Relaxed structures from a DFT study of Pd on Ge's site in Ge (Fd-3m)

They can include metastable forms and reference structures, such as a clean host or a free molecule. Learned potentials proposed many of the starting structures, and made any amorphous part.

A periodic cell (Ge53Pd, charge -2), relaxed in r2SCAN:
54
Lattice="8.5147 -8.5147 0 8.5147 0 8.5147 0 -8.5147 8.5147" pbc="T T T"
Ge 4.965 -3.55 2.092
Ge 7.928 -6.529 2.176
Ge 2.015 -0.554 2.176
Ge 9.237 -10.62 3.547
Ge 3.553 -4.96 3.543
Ge 6.391 -7.802 3.558
Ge 7.808 -3.547 4.949
Ge 7.79 -9.24 4.974
Ge 4.961 -6.392 4.954
Ge 10.666 -6.363 4.981
Ge 2.119 -3.553 4.952
Ge 4.969 -0.711 4.951
Ge 9.287 -13.498 6.388
Ge 6.381 -10.656 6.409
Ge 12.077 -10.663 6.381
Ge 9.226 -7.803 6.384
Ge 3.542 -7.749 6.379
Ge 6.367 -4.951 6.38
Ge 7.827 -12.096 7.792
Ge 4.944 -9.206 7.787
Ge 10.651 -9.233 7.795
Ge 7.798 -6.376 7.794
Ge 13.508 -6.403 7.787
Ge 4.966 -3.549 7.838
Ge 10.622 -3.51 7.793
Ge 7.847 -0.639 7.847
Ge 2.078 -6.461 7.859
Ge 12.04 -13.51 9.146
Ge 14.925 -10.612 9.145
Pd 9.218 -16.325 9.2
Ge 6.464 -13.564 9.235
Ge 9.229 -10.656 9.227
Ge 3.472 -10.557 9.236
Ge 6.376 -7.8 9.226
Ge 12.074 -7.808 9.226
Ge 9.22 -4.951 9.226
Ge 10.659 -12.096 10.622
Ge 7.807 -9.223 10.635
Ge 13.513 -9.237 10.623
Ge 4.942 -6.367 10.624
Ge 10.64 -6.387 10.634
Ge 7.797 -3.504 10.62
Ge 14.912 -13.475 12.043
Ge 12.061 -10.64 12.046
Ge 12.065 -16.313 12.078
Ge 9.224 -13.497 12.065
Ge 6.378 -10.654 12.053
Ge 9.224 -7.804 12.074
Ge 13.485 -12.06 13.467
Ge 10.648 -9.229 13.494
Ge 7.802 -6.379 13.494
Ge 14.901 -16.375 14.886
Ge 12.075 -13.461 14.928
Ge 9.163 -10.631 14.895

A periodic cell (Ge53Pd), relaxed in r2SCAN:
54
Lattice="8.5147 -8.5147 0 8.5147 0 8.5147 0 -8.5147 8.5147" pbc="T T T"
Ge 7.865 -6.436 2.01
Ge 2.084 -0.642 2.01
Ge 4.976 -3.538 2.136
Ge 9.244 -10.609 3.488
Ge 6.416 -7.782 3.49
Ge 3.556 -4.957 3.545
Ge 7.823 -9.206 4.918
Ge 10.647 -6.383 4.933
Ge 4.989 -6.373 4.951
Ge 2.138 -3.533 4.958
Ge 7.808 -3.544 4.966
Ge 4.964 -0.707 4.961
Ge 6.421 -10.61 6.366
Ge 12.061 -10.632 6.383
Ge 9.232 -7.798 6.369
Ge 3.57 -7.731 6.444
Ge 6.399 -4.966 6.384
Ge 9.292 -13.473 6.453
Ge 7.836 -12.023 7.797
Ge 5.01 -9.194 7.793
Ge 10.645 -9.211 7.8
Ge 7.819 -6.384 7.801
Ge 13.458 -6.391 7.801
Ge 4.965 -3.55 7.777
Ge 10.636 -3.568 7.803
Ge 2.233 -6.304 7.996
Ge 7.696 -0.795 8.022
Pd 9.223 -16.319 9.018
Ge 6.395 -13.467 9.155
Ge 3.564 -10.632 9.154
Ge 9.241 -10.618 9.249
Ge 6.411 -7.788 9.248
Ge 12.056 -7.806 9.246
Ge 9.223 -4.973 9.248
Ge 12.153 -13.391 9.275
Ge 14.803 -10.74 9.284
Ge 10.675 -12.017 10.671
Ge 7.832 -9.197 10.67
Ge 13.454 -9.236 10.674
Ge 5.012 -6.355 10.671
Ge 10.636 -6.393 10.665
Ge 7.793 -3.576 10.674
Ge 12.051 -16.313 12.009
Ge 9.235 -13.496 12.006
Ge 14.933 -13.497 12.146
Ge 6.396 -10.634 12.062
Ge 12.046 -10.608 12.147
Ge 9.235 -7.794 12.131
Ge 13.492 -12.05 13.509
Ge 10.637 -9.191 13.586
Ge 7.834 -6.395 13.586
Ge 12.054 -13.488 14.885
Ge 14.904 -16.36 14.966
Ge 9.187 -10.626 14.974

A periodic cell (Ge53Pd, charge -4), relaxed in r2SCAN:
54
Lattice="8.5147 -8.5147 0 8.5147 0 8.5147 0 -8.5147 8.5147" pbc="T T T"
Ge 8.039 -6.722 1.747
Ge 2.175 -0.734 1.951
Ge 5.154 -3.638 2.167
Ge 6.48 -7.743 3.421
Ge 9.318 -10.602 3.483
Ge 3.599 -4.966 3.569
Ge 10.588 -6.382 4.826
Ge 7.823 -9.221 4.871
Ge 5.088 -6.361 4.934
Ge 2.099 -3.569 4.945
Ge 4.891 -0.729 4.879
Ge 8.097 -3.33 5.143
Ge 6.409 -10.627 6.34
Ge 9.224 -7.794 6.347
Ge 6.462 -4.84 6.335
Ge 9.302 -13.509 6.426
Ge 12.049 -10.671 6.387
Ge 3.645 -7.684 6.371
Ge 7.802 -12.089 7.76
Ge 4.984 -9.224 7.77
Ge 10.609 -9.237 7.796
Ge 7.805 -6.346 7.768
Ge 13.364 -6.311 7.758
Ge 4.894 -3.629 7.821
Ge 7.33 -0.641 7.826
Ge 2.051 -6.551 7.863
Ge 10.666 -3.445 7.856
Pd 0.747 -8.277 8.849
Ge 6.475 -13.625 9.2
Ge 11.965 -13.549 9.173
Ge 9.207 -10.678 9.246
Ge 6.404 -7.793 9.212
Ge 12.034 -7.807 9.236
Ge 9.231 -4.933 9.226
Ge 3.726 -10.73 9.306
Ge 14.733 -10.704 9.261
Ge 4.93 -6.389 10.612
Ge 7.795 -3.501 10.636
Ge 10.572 -12.166 10.674
Ge 7.792 -9.229 10.666
Ge 13.409 -9.243 10.722
Ge 10.631 -6.367 10.667
Ge 11.997 -16.378 11.982
Ge 9.002 -13.603 11.995
Ge 14.886 -13.478 12.046
Ge 11.941 -10.663 12.102
Ge 9.218 -7.801 12.116
Ge 6.468 -10.681 12.183
Ge 13.438 -12.062 13.472
Ge 7.777 -6.368 13.52
Ge 10.65 -9.171 13.588
Ge 14.674 -16.272 14.818
Ge 11.918 -13.448 14.87
Ge 9.352 -10.11 15.469

A periodic cell (Ge53Pd, charge -3, atomic moments summing to 0.7 μB), relaxed in r2SCAN:
54
Lattice="8.5147 -8.5147 0 8.5147 0 8.5147 0 -8.5147 8.5147" pbc="T T T"
Ge 7.869 -6.45 2.114
Ge 4.951 -3.532 2.119
Ge 2.026 -0.587 2.065
Ge 9.272 -10.602 3.524
Ge 6.399 -7.755 3.542
Ge 3.546 -4.957 3.572
Ge 7.801 -9.221 4.929
Ge 10.645 -6.373 4.935
Ge 4.952 -6.405 4.969
Ge 2.098 -3.548 4.964
Ge 7.816 -3.533 4.968
Ge 4.966 -0.682 4.962
Ge 9.286 -13.501 6.411
Ge 12.083 -10.664 6.385
Ge 6.398 -10.638 6.382
Ge 9.225 -7.802 6.375
Ge 3.537 -7.748 6.407
Ge 6.36 -4.947 6.388
Ge 7.809 -12.088 7.791
Ge 4.949 -9.222 7.786
Ge 10.652 -9.23 7.793
Ge 7.797 -6.377 7.794
Ge 13.508 -6.383 7.792
Ge 10.643 -3.522 7.785
Ge 2.058 -6.473 7.875
Ge 4.965 -3.547 7.856
Ge 7.882 -0.63 7.866
Pd 9.185 -16.282 9.218
Ge 12.028 -13.516 9.153
Ge 9.227 -10.655 9.227
Ge 14.938 -10.601 9.15
Ge 6.375 -7.803 9.229
Ge 12.077 -7.803 9.226
Ge 9.224 -4.949 9.225
Ge 6.405 -13.498 9.268
Ge 3.506 -10.596 9.256
Ge 10.647 -12.101 10.631
Ge 7.806 -9.225 10.643
Ge 13.525 -9.222 10.628
Ge 4.93 -6.378 10.631
Ge 10.645 -6.381 10.64
Ge 7.805 -3.499 10.627
Ge 12.034 -16.354 12.048
Ge 14.913 -13.481 12.038
Ge 12.062 -10.635 12.039
Ge 9.178 -13.489 12.062
Ge 6.375 -10.639 12.083
Ge 9.226 -7.802 12.084
Ge 13.487 -12.06 13.459
Ge 10.654 -9.231 13.502
Ge 7.799 -6.376 13.504
Ge 14.913 -16.373 14.92
Ge 12.064 -13.482 14.898
Ge 9.168 -10.628 14.918

A periodic cell (Ge127Pd, charge -2), relaxed in r2SCAN:
128
Lattice="11.353 -11.353 0 11.353 0 11.353 0 -11.353 11.353" pbc="T T T"
Ge 7.847 -6.429 2.108
Ge 4.927 -3.504 2.108
Ge 10.77 -9.385 2.184
Ge 2.012 -0.541 2.188
Ge 6.395 -7.806 3.544
Ge 3.546 -4.954 3.542
Ge 12.071 -13.458 3.552
Ge 9.22 -10.645 3.569
Ge 7.802 -3.556 4.948
Ge 10.626 -12.08 4.98
Ge 7.799 -9.23 4.968
Ge 13.506 -9.201 4.984
Ge 4.969 -6.38 4.952
Ge 10.652 -6.387 4.959
Ge 2.121 -3.546 4.96
Ge 4.977 -0.705 4.967
Ge 12.074 -16.314 6.383
Ge 9.22 -13.49 6.41
Ge 14.904 -13.485 6.38
Ge 6.394 -10.635 6.382
Ge 12.064 -10.641 6.375
Ge 3.553 -7.8 6.374
Ge 9.221 -7.802 6.38
Ge 6.386 -4.967 6.386
Ge 10.645 -14.917 7.81
Ge 7.794 -12.063 7.808
Ge 13.482 -12.06 7.797
Ge 4.974 -9.227 7.779
Ge 10.646 -9.223 7.797
Ge 16.336 -9.221 7.808
Ge 2.125 -6.389 7.789
Ge 7.808 -6.388 7.808
Ge 13.485 -6.367 7.811
Ge 4.963 -3.547 7.808
Ge 10.647 -3.547 7.784
Ge 7.795 -0.709 7.774
Ge 12.126 -19.181 9.225
Ge 9.237 -16.343 9.241
Ge 14.906 -16.334 9.221
Ge 6.373 -13.475 9.238
Ge 12.066 -13.485 9.224
Ge 17.748 -13.486 9.218
Ge 3.549 -10.586 9.206
Ge 9.222 -10.639 9.224
Ge 14.907 -10.645 9.223
Ge 6.376 -7.802 9.219
Ge 12.061 -7.798 9.224
Ge 9.22 -4.955 9.219
Ge 10.671 -17.785 10.635
Ge 7.808 -14.904 10.637
Ge 13.483 -14.912 10.64
Ge 10.645 -12.062 10.639
Ge 16.331 -12.062 10.641
Ge 4.934 -12.038 10.628
Ge 7.797 -9.223 10.641
Ge 13.486 -9.22 10.638
Ge 19.193 -9.247 10.627
Ge 10.645 -6.373 10.641
Ge 16.321 -6.378 10.636
Ge 13.454 -3.498 10.636
Ge 2.099 -9.291 10.682
Ge 4.973 -6.384 10.654
Ge 7.8 -3.551 10.652
Ge 10.667 -0.643 10.673
Pd 12.061 -22.003 12.026
Ge 14.892 -19.176 11.991
Ge 17.74 -16.319 12.034
Ge 20.588 -13.462 11.989
Ge 9.325 -19.267 12.077
Ge 6.387 -16.319 12.06
Ge 12.07 -16.345 12.064
Ge 9.226 -13.484 12.066
Ge 14.907 -13.488 12.059
Ge 3.449 -13.371 12.079
Ge 6.367 -10.638 12.063
Ge 12.065 -10.641 12.064
Ge 17.761 -10.648 12.064
Ge 9.22 -7.797 12.06
Ge 14.905 -7.8 12.066
Ge 12.057 -4.94 12.065
Ge 13.497 -17.78 13.463
Ge 10.653 -14.91 13.47
Ge 16.33 -14.912 13.473
Ge 7.8 -12.056 13.471
Ge 13.487 -12.065 13.477
Ge 19.191 -12.076 13.467
Ge 4.941 -9.206 13.467
Ge 10.642 -9.219 13.477
Ge 16.329 -9.228 13.472
Ge 7.8 -6.369 13.474
Ge 13.477 -6.374 13.471
Ge 10.634 -3.5 13.462
Ge 14.913 -21.988 14.927
Ge 12.062 -19.177 14.907
Ge 17.737 -19.159 14.888
Ge 9.228 -16.332 14.892
Ge 14.895 -16.332 14.885
Ge 20.589 -16.302 14.884
Ge 6.379 -13.48 14.894
Ge 12.063 -13.486 14.9
Ge 17.747 -13.476 14.887
Ge 9.222 -10.644 14.901
Ge 14.906 -10.642 14.901
Ge 12.065 -7.798 14.9
Ge 16.322 -17.738 16.313
Ge 13.486 -14.908 16.315
Ge 19.163 -14.896 16.313
Ge 10.65 -12.057 16.317
Ge 16.329 -12.064 16.316
Ge 7.803 -9.219 16.316
Ge 13.476 -9.229 16.317
Ge 10.643 -6.374 16.314
Ge 17.734 -22.001 17.732
Ge 20.589 -19.162 17.741
Ge 12.057 -16.326 17.733
Ge 17.742 -16.317 17.737
Ge 9.218 -13.489 17.723
Ge 14.894 -13.473 17.741
Ge 14.912 -19.144 17.764
Ge 12.062 -10.643 17.756
Ge 19.163 -17.74 19.154
Ge 16.319 -14.895 19.155
Ge 13.482 -12.061 19.18
Ge 10.645 -9.224 19.18
Ge 20.571 -22.053 20.552
Ge 17.756 -19.161 20.591
Ge 14.891 -16.292 20.595
Ge 11.999 -13.461 20.574

A periodic cell (Ge127Pd), relaxed in r2SCAN:
128
Lattice="11.353 -11.353 0 11.353 0 11.353 0 -11.353 11.353" pbc="T T T"
Ge 10.705 -9.307 2.021
Ge 2.059 -0.636 2.019
Ge 7.818 -6.396 2.129
Ge 4.959 -3.535 2.129
Ge 12.061 -13.448 3.492
Ge 9.248 -10.643 3.499
Ge 6.386 -7.804 3.541
Ge 3.55 -4.966 3.541
Ge 10.64 -12.065 4.943
Ge 7.814 -9.227 4.942
Ge 13.485 -9.223 4.948
Ge 10.649 -6.399 4.937
Ge 2.125 -3.536 4.938
Ge 4.954 -0.705 4.939
Ge 4.966 -6.387 4.966
Ge 7.807 -3.546 4.966
Ge 12.07 -16.314 6.385
Ge 9.232 -13.476 6.384
Ge 14.897 -13.479 6.363
Ge 6.394 -10.636 6.384
Ge 12.061 -10.645 6.366
Ge 3.551 -7.802 6.396
Ge 9.229 -7.808 6.363
Ge 6.387 -4.967 6.379
Ge 10.65 -14.898 7.799
Ge 7.811 -12.057 7.798
Ge 13.482 -12.062 7.787
Ge 4.973 -9.217 7.812
Ge 10.645 -9.224 7.788
Ge 16.315 -9.228 7.8
Ge 2.135 -6.388 7.819
Ge 7.81 -6.391 7.788
Ge 13.479 -6.39 7.801
Ge 4.962 -3.544 7.789
Ge 10.639 -3.542 7.822
Ge 7.805 -0.716 7.817
Ge 9.232 -16.314 9.224
Ge 14.908 -16.312 9.225
Ge 6.397 -13.476 9.222
Ge 12.068 -13.476 9.22
Ge 17.729 -13.488 9.224
Ge 9.231 -10.638 9.22
Ge 14.895 -10.648 9.221
Ge 6.397 -7.799 9.225
Ge 12.059 -7.811 9.221
Ge 9.219 -4.976 9.224
Ge 12.114 -19.178 9.291
Ge 3.542 -10.59 9.28
Ge 10.66 -17.731 10.639
Ge 7.818 -14.891 10.645
Ge 13.486 -14.894 10.642
Ge 10.646 -12.061 10.64
Ge 16.314 -12.064 10.642
Ge 4.98 -12.048 10.635
Ge 7.814 -9.221 10.642
Ge 13.481 -9.225 10.64
Ge 19.143 -9.235 10.638
Ge 10.642 -6.392 10.642
Ge 16.311 -6.393 10.645
Ge 5.015 -6.341 10.634
Ge 7.754 -3.598 10.632
Ge 13.469 -3.557 10.641
Ge 2.224 -9.15 10.816
Ge 10.539 -0.792 10.834
Pd 12.059 -21.999 11.864
Ge 9.243 -19.178 12.024
Ge 6.388 -16.319 12.04
Ge 3.532 -13.461 12.023
Ge 15.004 -19.058 12.08
Ge 12.071 -16.312 12.071
Ge 17.738 -16.321 12.077
Ge 20.465 -13.59 12.091
Ge 9.232 -13.475 12.074
Ge 14.898 -13.477 12.072
Ge 17.731 -10.652 12.073
Ge 6.395 -10.635 12.071
Ge 12.063 -10.643 12.067
Ge 9.229 -7.808 12.072
Ge 14.895 -7.81 12.073
Ge 12.054 -4.974 12.073
Ge 13.503 -17.72 13.489
Ge 10.653 -14.894 13.487
Ge 16.316 -14.899 13.489
Ge 7.813 -12.054 13.486
Ge 13.479 -12.059 13.492
Ge 19.133 -12.083 13.499
Ge 4.99 -9.203 13.491
Ge 10.648 -9.227 13.493
Ge 16.314 -9.231 13.487
Ge 7.809 -6.389 13.489
Ge 13.475 -6.391 13.487
Ge 10.624 -3.569 13.495
Ge 14.871 -21.991 14.845
Ge 12.07 -19.197 14.84
Ge 17.758 -19.156 14.93
Ge 9.226 -16.32 14.894
Ge 14.902 -16.304 14.929
Ge 20.576 -16.339 14.93
Ge 6.387 -13.48 14.894
Ge 12.062 -13.475 14.921
Ge 17.717 -13.486 14.932
Ge 9.231 -10.644 14.92
Ge 14.896 -10.643 14.921
Ge 12.063 -7.809 14.921
Ge 16.323 -17.736 16.332
Ge 13.483 -14.884 16.347
Ge 19.158 -14.902 16.332
Ge 10.65 -12.056 16.343
Ge 16.305 -12.062 16.349
Ge 7.822 -9.225 16.348
Ge 13.476 -9.23 16.341
Ge 10.644 -6.401 16.349
Ge 17.731 -22.001 17.738
Ge 14.897 -19.163 17.737
Ge 12.062 -16.326 17.739
Ge 9.222 -13.485 17.75
Ge 20.596 -19.178 17.793
Ge 17.74 -16.319 17.755
Ge 14.882 -13.462 17.793
Ge 12.063 -10.643 17.782
Ge 19.16 -17.74 19.172
Ge 16.319 -14.898 19.172
Ge 13.467 -12.04 19.236
Ge 10.664 -9.241 19.235
Ge 20.591 -22.039 20.642
Ge 17.73 -19.162 20.575
Ge 14.896 -16.325 20.577
Ge 12.019 -13.455 20.652

A periodic cell (Ge127Pd, charge -1, atomic moments summing to 0.6 μB), relaxed in r2SCAN:
128
Lattice="11.353 -11.353 0 11.353 0 11.353 0 -11.353 11.353" pbc="T T T"
Ge 10.733 -9.344 2.089
Ge 7.829 -6.41 2.121
Ge 4.946 -3.52 2.121
Ge 2.031 -0.593 2.09
Ge 12.068 -13.453 3.522
Ge 9.236 -10.641 3.533
Ge 6.39 -7.806 3.543
Ge 3.548 -4.96 3.542
Ge 10.651 -6.393 4.948
Ge 2.123 -3.541 4.95
Ge 10.634 -12.071 4.959
Ge 7.807 -9.229 4.956
Ge 13.494 -9.212 4.964
Ge 4.968 -6.384 4.961
Ge 7.806 -3.548 4.961
Ge 4.965 -0.703 4.954
Ge 12.071 -16.311 6.383
Ge 9.228 -13.48 6.397
Ge 14.901 -13.481 6.371
Ge 6.395 -10.634 6.384
Ge 12.063 -10.643 6.37
Ge 3.553 -7.801 6.387
Ge 9.225 -7.805 6.371
Ge 6.387 -4.966 6.383
Ge 10.648 -14.904 7.805
Ge 7.805 -12.059 7.803
Ge 13.481 -12.06 7.792
Ge 4.976 -9.222 7.798
Ge 10.646 -9.224 7.792
Ge 16.321 -9.224 7.805
Ge 2.13 -6.384 7.801
Ge 7.81 -6.389 7.799
Ge 13.481 -6.379 7.809
Ge 4.962 -3.544 7.799
Ge 10.644 -3.543 7.806
Ge 7.8 -0.711 7.799
Ge 9.234 -16.324 9.233
Ge 14.904 -16.319 9.224
Ge 6.386 -13.474 9.231
Ge 12.067 -13.479 9.223
Ge 17.736 -13.486 9.224
Ge 3.551 -10.584 9.247
Ge 9.229 -10.639 9.223
Ge 14.899 -10.647 9.223
Ge 6.389 -7.801 9.225
Ge 12.059 -7.805 9.224
Ge 9.221 -4.966 9.224
Ge 12.124 -19.172 9.259
Ge 10.666 -17.752 10.637
Ge 7.813 -14.896 10.643
Ge 13.482 -14.9 10.644
Ge 10.647 -12.06 10.642
Ge 16.322 -12.061 10.644
Ge 4.962 -12.041 10.634
Ge 7.808 -9.223 10.644
Ge 13.48 -9.226 10.641
Ge 19.165 -9.239 10.634
Ge 4.998 -6.355 10.643
Ge 10.645 -6.383 10.644
Ge 16.315 -6.389 10.644
Ge 7.774 -3.578 10.643
Ge 13.466 -3.532 10.641
Ge 2.178 -9.201 10.746
Ge 10.594 -0.731 10.758
Pd 12.064 -21.993 11.931
Ge 9.28 -19.216 12.048
Ge 14.958 -19.105 12.039
Ge 6.387 -16.319 12.05
Ge 20.52 -13.535 12.045
Ge 12.071 -16.327 12.071
Ge 17.739 -16.319 12.062
Ge 9.23 -13.478 12.072
Ge 14.904 -13.483 12.068
Ge 3.495 -13.418 12.05
Ge 6.382 -10.635 12.071
Ge 12.063 -10.643 12.071
Ge 17.746 -10.65 12.072
Ge 9.223 -7.801 12.069
Ge 14.896 -7.808 12.071
Ge 12.055 -4.957 12.071
Ge 13.5 -17.748 13.48
Ge 10.652 -14.901 13.48
Ge 16.323 -14.905 13.487
Ge 7.807 -12.054 13.48
Ge 13.484 -12.064 13.487
Ge 19.161 -12.079 13.486
Ge 4.965 -9.204 13.483
Ge 10.643 -9.222 13.487
Ge 16.32 -9.23 13.48
Ge 7.804 -6.38 13.487
Ge 13.475 -6.383 13.48
Ge 10.628 -3.537 13.483
Ge 14.886 -21.993 14.883
Ge 12.063 -19.19 14.871
Ge 17.747 -19.159 14.913
Ge 9.226 -16.324 14.894
Ge 14.898 -16.317 14.912
Ge 20.58 -16.321 14.912
Ge 6.385 -13.479 14.896
Ge 12.063 -13.481 14.912
Ge 17.732 -13.479 14.913
Ge 9.226 -10.643 14.913
Ge 14.901 -10.643 14.912
Ge 12.062 -7.803 14.912
Ge 16.323 -17.737 16.326
Ge 13.484 -14.895 16.335
Ge 19.159 -14.897 16.327
Ge 10.651 -12.056 16.331
Ge 16.316 -12.063 16.337
Ge 7.813 -9.221 16.336
Ge 13.477 -9.228 16.329
Ge 10.643 -6.388 16.335
Ge 17.731 -22 17.737
Ge 12.059 -16.327 17.738
Ge 17.741 -16.317 17.749
Ge 9.222 -13.484 17.74
Ge 14.902 -19.153 17.751
Ge 20.595 -19.172 17.773
Ge 14.886 -13.465 17.773
Ge 12.064 -10.642 17.77
Ge 19.162 -17.739 19.165
Ge 16.319 -14.897 19.166
Ge 13.474 -12.046 19.215
Ge 10.659 -9.234 19.215
Ge 20.58 -22.046 20.602
Ge 17.741 -19.162 20.582
Ge 14.896 -16.312 20.587
Ge 12.013 -13.46 20.618

A periodic cell (Ge127Pd, charge -2), relaxed in r2SCAN:
128
Lattice="11.353 -11.353 0 11.353 0 11.353 0 -11.353 11.353" pbc="T T T"
Ge 10.701 -9.325 2.048
Ge 7.814 -6.398 2.108
Ge 4.973 -3.55 2.117
Ge 2.11 -0.626 2.152
Ge 9.245 -10.634 3.535
Ge 6.398 -7.804 3.544
Ge 3.553 -4.955 3.55
Ge 12.123 -13.467 3.557
Ge 10.653 -12.072 4.956
Ge 7.816 -9.232 4.963
Ge 13.498 -9.232 4.957
Ge 4.969 -6.389 4.957
Ge 10.659 -6.41 4.954
Ge 2.126 -3.554 4.982
Ge 7.817 -3.556 4.955
Ge 4.993 -0.711 4.992
Ge 12.068 -16.322 6.387
Ge 9.231 -13.475 6.39
Ge 14.913 -13.49 6.388
Ge 6.387 -10.644 6.378
Ge 12.067 -10.643 6.379
Ge 3.551 -7.803 6.383
Ge 9.226 -7.805 6.381
Ge 6.388 -4.967 6.377
Ge 10.645 -14.907 7.808
Ge 7.8 -12.063 7.81
Ge 13.489 -12.065 7.802
Ge 4.969 -9.232 7.799
Ge 10.649 -9.225 7.804
Ge 16.325 -9.221 7.806
Ge 2.12 -6.387 7.795
Ge 7.808 -6.383 7.802
Ge 13.484 -6.37 7.812
Ge 4.97 -3.558 7.812
Ge 10.655 -3.536 7.81
Ge 7.79 -0.706 7.78
Ge 12.083 -19.17 9.212
Ge 9.232 -16.328 9.232
Ge 14.902 -16.338 9.22
Ge 6.372 -13.47 9.238
Ge 12.069 -13.486 9.222
Ge 17.748 -13.484 9.216
Ge 3.528 -10.624 9.229
Ge 9.22 -10.636 9.224
Ge 14.906 -10.645 9.223
Ge 6.381 -7.803 9.215
Ge 12.059 -7.794 9.224
Ge 9.224 -4.953 9.218
Ge 10.645 -17.772 10.64
Ge 7.803 -14.905 10.64
Ge 13.484 -14.916 10.644
Ge 10.644 -12.067 10.64
Ge 16.332 -12.065 10.643
Ge 2.023 -9.301 10.648
Ge 7.797 -9.222 10.647
Ge 13.487 -9.219 10.64
Ge 19.172 -9.217 10.634
Ge 10.646 -6.369 10.646
Ge 16.315 -6.37 10.64
Ge 10.657 -0.554 10.627
Ge 4.933 -12.061 10.657
Ge 4.955 -6.409 10.652
Ge 7.823 -3.529 10.652
Ge 13.477 -3.488 10.665
Ge 14.85 -19.218 12.029
Ge 20.625 -13.417 12.026
Pd 12.092 -22.057 12.061
Ge 9.251 -19.193 12.091
Ge 6.392 -16.323 12.068
Ge 12.061 -16.342 12.057
Ge 17.739 -16.319 12.052
Ge 9.222 -13.485 12.061
Ge 14.905 -13.487 12.054
Ge 3.529 -13.446 12.133
Ge 6.371 -10.641 12.062
Ge 12.062 -10.64 12.055
Ge 17.753 -10.639 12.057
Ge 9.222 -7.795 12.055
Ge 14.902 -7.795 12.061
Ge 12.063 -4.938 12.062
Ge 13.481 -17.773 13.475
Ge 10.646 -14.914 13.476
Ge 16.322 -14.909 13.481
Ge 7.8 -12.064 13.479
Ge 13.485 -12.066 13.475
Ge 19.175 -12.062 13.48
Ge 4.94 -9.235 13.487
Ge 10.643 -9.217 13.477
Ge 16.328 -9.223 13.477
Ge 7.807 -6.373 13.482
Ge 13.483 -6.371 13.479
Ge 10.664 -3.493 13.48
Ge 14.933 -22.04 14.938
Ge 12.048 -19.21 14.866
Ge 17.73 -19.156 14.883
Ge 9.229 -16.341 14.895
Ge 14.896 -16.337 14.889
Ge 20.59 -16.29 14.88
Ge 6.385 -13.489 14.903
Ge 12.062 -13.486 14.893
Ge 17.746 -13.483 14.891
Ge 9.222 -10.641 14.893
Ge 14.903 -10.642 14.893
Ge 12.064 -7.795 14.894
Ge 16.321 -17.742 16.324
Ge 13.486 -14.91 16.314
Ge 19.164 -14.898 16.324
Ge 10.645 -12.063 16.314
Ge 16.325 -12.067 16.313
Ge 7.8 -9.217 16.31
Ge 13.483 -9.222 16.315
Ge 10.642 -6.369 16.309
Ge 17.745 -21.993 17.736
Ge 14.894 -19.155 17.745
Ge 20.576 -19.147 17.719
Ge 12.059 -16.318 17.732
Ge 17.739 -16.317 17.741
Ge 9.223 -13.484 17.735
Ge 14.896 -13.479 17.733
Ge 12.059 -10.638 17.735
Ge 10.633 -9.21 19.146
Ge 19.161 -17.74 19.16
Ge 16.318 -14.894 19.161
Ge 13.483 -12.059 19.159
Ge 20.547 -21.998 20.53
Ge 17.736 -19.152 20.583
Ge 14.883 -16.285 20.594
Ge 12.034 -13.426 20.602
